Relaxed structures: Fe5Pt4Pd

One point defect at a time was put into Fe5Pt4Pd: Pt-on-Fe antisite (site 2 of 3); Pd-on-Pt antisite (next to 8 Fe and 4 Pt). The perfect cell has 30 atoms. Its lattice was held, and the atoms relaxed.

Fe5Pt4Pd (C2/m), spin-polarized, relaxed in PBEsol:
{"group": "C2/m", "cell": {"a": 13.595, "b": 3.798, "c": 5.307, "beta": 102.54}, "sites": [["Fe", "2a", 0, 0, 0], ["Fe", "4i", 0.1001, 0.5, 0.7997], ["Fe", "4i", 0.2005, 0, 0.5991], ["Pd", "2c", 0, 0, 0.5], ["Pt", "4i", 0.0993, 0.5, 0.3012], ["Pt", "4i", 0.1992, 0, 0.0983]]}

A neutral Pt-on-Fe antisite (site 2 of 3) in Fe5Pt4Pd (C2/m), 30-atom cell, spin-polarized, relaxed in PBEsol:
30
Lattice="-1.1745 -3.7978 5.175 6.7972 -1.8989 0.0297 -1.1745 7.5957 5.175" pbc="T T T"
Pt 5.205 0 1.064
Pt 1.042 1.902 1.602
Fe 3.595 -1.896 2.08
Fe 3.603 1.898 2.095
Pd -0.564 -0.009 2.62
Pd -0.566 3.81 2.624
Fe 2.026 -0.012 3.12
Pt 4.609 -3.799 3.592
Pt 4.646 0.002 3.7
Fe 0.416 -1.884 4.133
Fe 0.422 5.679 4.134
Fe 0.44 1.901 4.163
Pt 2.998 -1.886 4.64
Pt 3.028 1.902 4.68
Fe 5.621 -5.695 5.204
Fe -1.17 -0.003 5.187
Fe 5.616 1.902 5.224
Pt 1.38 -3.801 5.659
Pt 1.422 0.005 5.701
Pt 1.417 3.796 5.699
Fe 4.028 0.011 6.239
Fe 4.024 3.787 6.236
Pt -0.177 1.9 6.738
Pt -0.183 5.693 6.734
Fe 2.436 1.895 7.249
Pd -1.759 3.794 7.77
Fe 0.848 0.014 8.296
Fe 0.827 3.796 8.265
Pt 3.454 -0.001 8.818
Pt 1.828 1.883 9.812

A neutral Pd-on-Pt antisite (next to 8 Fe and 4 Pt) in Fe5Pt4Pd (C2/m), 30-atom cell, spin-polarized, relaxed in PBEsol:
30
Lattice="-1.1745 -3.7978 5.175 6.7972 -1.8989 0.0297 -1.1745 7.5957 5.175" pbc="T T T"
Pt 1.007 1.9 1.58
Fe 3.6 -1.9 2.092
Pd -0.587 0.002 2.589
Pd -0.586 3.798 2.591
Fe 2.022 -0.007 3.112
Pt 4.625 -3.798 3.639
Pt 4.621 0.006 3.642
Pt 4.624 3.792 3.645
Fe 0.417 -1.904 4.147
Fe 0.416 1.901 4.149
Pt 3.029 -1.897 4.681
Pd 3.028 1.899 4.681
Pt 3.033 5.694 4.687
Fe -1.169 -3.792 5.174
Fe 5.621 -1.902 5.208
Fe -1.172 3.795 5.171
Pt 1.42 -3.798 5.698
Pt 1.421 0.006 5.69
Pt 1.423 3.793 5.692
Fe 4.033 -3.794 6.235
Fe 4.024 -0.006 6.235
Fe 4.025 3.8 6.236
Pt -0.178 1.9 6.736
Pt -0.181 5.695 6.738
Fe 2.436 -1.896 7.263
Fe 2.42 1.897 7.269
Pd 5.027 1.897 7.782
Fe 0.85 0.01 8.288
Fe 0.842 3.794 8.288
Fe -0.75 1.902 9.317
